Relaxed structures: In3GaP3As

In In3GaP3As, every Ga atom was replaced by B or Al. Each began in the structure of In3GaP3As, and the atoms and the lattice relaxed within its symmetry.

In3GaP3As (Cm), relaxed in HISS:
{"group": "Cm", "cell": {"a": 13.604, "b": 4.097, "c": 7.121, "beta": 99.87}, "sites": [["As", "2a", 0.3104, 0, 0.4371], ["Ga", "2a", 0.499, 0.5, 0.9989], ["In", "2a", 0.0044, 0.5, 0.5013], ["In", "2a", 0.2449, 0.5, 0.2366], ["In", "2a", 0.2513, 0, 0.7618], ["P", "2a", 0.0554, 0.5, 0.1686], ["P", "2a", 0.062, 0, 0.705], ["P", "2a", 0.3226, 0.5, 0.9407]]}

In3BP3As (Cm), unstable to distortion according to a learned potential, relaxed in PBEsol:
{"group": "Cm", "cell": {"a": 13.082, "b": 3.924, "c": 6.908, "beta": 98.72}, "sites": [["As", "2a", 0.3039, 0, 0.4361], ["B", "2a", 0.4975, 0.5, 0.9905], ["In", "2a", 0.0044, 0.5, 0.5027], ["In", "2a", 0.2398, 0.5, 0.2194], ["In", "2a", 0.2545, 0, 0.7774], ["P", "2a", 0.0448, 0.5, 0.136], ["P", "2a", 0.0588, 0, 0.7418], ["P", "2a", 0.3462, 0.5, 0.9461]]}

In3BP3As (Cm), unstable to distortion according to a learned potential, relaxed in HISS:
{"group": "Cm", "cell": {"a": 13.042, "b": 3.914, "c": 6.913, "beta": 98.72}, "sites": [["As", "2a", 0.3039, 0, 0.4367], ["B", "2a", 0.4972, 0.5, 0.9891], ["In", "2a", 0.0036, 0.5, 0.5027], ["In", "2a", 0.241, 0.5, 0.2218], ["In", "2a", 0.2547, 0, 0.7759], ["P", "2a", 0.046, 0.5, 0.1386], ["P", "2a", 0.0588, 0, 0.739], ["P", "2a", 0.3447, 0.5, 0.9463]]}

In3AlP3As (Cm), relaxed in r2SCAN:
{"group": "Cm", "cell": {"a": 13.695, "b": 4.129, "c": 7.163, "beta": 99.95}, "sites": [["Al", "2a", 0.4994, 0.5, 0.9994], ["As", "2a", 0.3103, 0, 0.4371], ["In", "2a", 0.0046, 0.5, 0.5011], ["In", "2a", 0.2445, 0.5, 0.2363], ["In", "2a", 0.2513, 0, 0.7622], ["P", "2a", 0.0545, 0.5, 0.1668], ["P", "2a", 0.0618, 0, 0.7059], ["P", "2a", 0.3235, 0.5, 0.9412]]}

In3AlP3As (Cm), relaxed in PBEsol:
{"group": "Cm", "cell": {"a": 13.643, "b": 4.116, "c": 7.133, "beta": 99.98}, "sites": [["Al", "2a", 0.4995, 0.5, 0.9998], ["As", "2a", 0.3105, 0, 0.4371], ["In", "2a", 0.0049, 0.5, 0.5011], ["In", "2a", 0.2444, 0.5, 0.2361], ["In", "2a", 0.2512, 0, 0.7624], ["P", "2a", 0.0545, 0.5, 0.1672], ["P", "2a", 0.0619, 0, 0.7053], ["P", "2a", 0.3231, 0.5, 0.9409]]}

In3AlP3As (Cm), relaxed in HISS:
{"group": "Cm", "cell": {"a": 13.608, "b": 4.104, "c": 7.118, "beta": 99.95}, "sites": [["Al", "2a", 0.4993, 0.5, 0.9994], ["As", "2a", 0.3105, 0, 0.4371], ["In", "2a", 0.0046, 0.5, 0.5012], ["In", "2a", 0.2447, 0.5, 0.2368], ["In", "2a", 0.2512, 0, 0.7619], ["P", "2a", 0.055, 0.5, 0.1681], ["P", "2a", 0.0619, 0, 0.7047], ["P", "2a", 0.3227, 0.5, 0.9409]]}
